Tetragonal Sc2WMo from first principles

The starting structure is a calculated one from the Alexandria database (agm003185893).

Our DFT code relaxed the cell in r2SCAN, with our DFT code's soft PAW datasets, plane waves to 500 eV, Gaussian smearing of 0.1 eV. A copy was also relaxed with PBEsol (our DFT code).

Computing times, on virtual CPUs of a shared AMD EPYC server
Method | k-points | One run
r2SCAN (our DFT code) | 12×12×5 | 52 s on 1 CPU
PBEsol (our DFT code) | 12×12×5 | 36 s on 1 CPU
r2SCAN-L (VASP) | 12×12×5 | not given
r2SCAN+SOC (our DFT code) | 12×12×5 | 92 s on 1 CPU
HSE06 (our DFT code) | 10×10×4 | 88 s on 2 CPUs
PBEsol+DMFT (w2dynamics) | 14×14×6 | not given
One run is the wall time to compute the 4-atom cell from scratch, at fixed geometry with those k-points, plus any analysis of its bands, orbitals and charges, which differs between methods. DMFT's k-points and times are for primitive cells, which can have fewer atoms, and one run covers its bands and all the iterations of its loop.

The plasma energy is the unscreened one, from the bands' slopes on the Fermi surface, which was sampled on a fine grid of its own, and not on the k-mesh. It is not the plasmon's energy, which is shifted by transitions between bands. Among metals that have been measured, Drude fits to optical data mostly come within 10% of such values for simple and noble metals. They are up to about 40% lower for transition metals and their compounds, and lower still for strongly correlated ones. The mean over directions is a root mean square, and can be far from the value in any one direction: here the values in the basal plane and along c differ by a factor of up to 1.7. Spin-orbit coupling can matter with W: in tests on metals with 5d elements, it lowered the plasma energy by 5% typically and 17% at most. The resistivity is only the part that phonons cause in a perfect, ordered crystal, by the Boltzmann equation with harmonic phonons and no thermal expansion. In tests, half of 74 compounds measured 1.1 to 2 times r2SCAN's value, or 1.2 to 2.1 times PBEsol's, in part from their defects. A quarter measured more, carbides often several times as much, and a few about a third less than was computed. Spin-orbit coupling is left out, and can matter with W: in tests with Ta, W, Re, Ir and Pt, leaving it out put the resistivity 4 to 36% low. The mean over directions is the inverse of the mean conductivity, and is near a polycrystal's value.

Tetragonal, P4mm (No. 99), with a = 3.224 Å, c = 7.557 Å
Sc 1a (0, 0, 0.998), 1b (1/2, 1/2, 0.346)
Mo 1b (1/2, 1/2, 0.768)
W 1a (0, 0, 0.584)

Property | r2SCAN | PBEsol
Formation energy (eV/atom) | 0.054 | 0.045
Volume per atom (Å³) | 19.64 | 19.03
Resistivity from phonons at 300 K (mean over directions), in μΩ cm | 19.3 | 17.4
Drude plasma energy (mean over directions), in eV | 3.67 | 3.75

It has no band gap in r2SCAN, and the states at the Fermi level are mainly Sc d and Mo d. It has none in HSE06 either. Dynamical mean-field theory (PBEsol+DMFT in w2dynamics; U = 3.2 eV and J = 0.53 eV on Mo d) describes the paramagnet at 600 K. Such results depend on U and J. The paramagnet is a Fermi liquid. It has a mass enhancement of 1.0 and no large unscreened d moment.

At 0 K, r2SCAN finds no imaginary vibration in a supercell of 128 atoms. In r2SCAN it is unstable against its elements.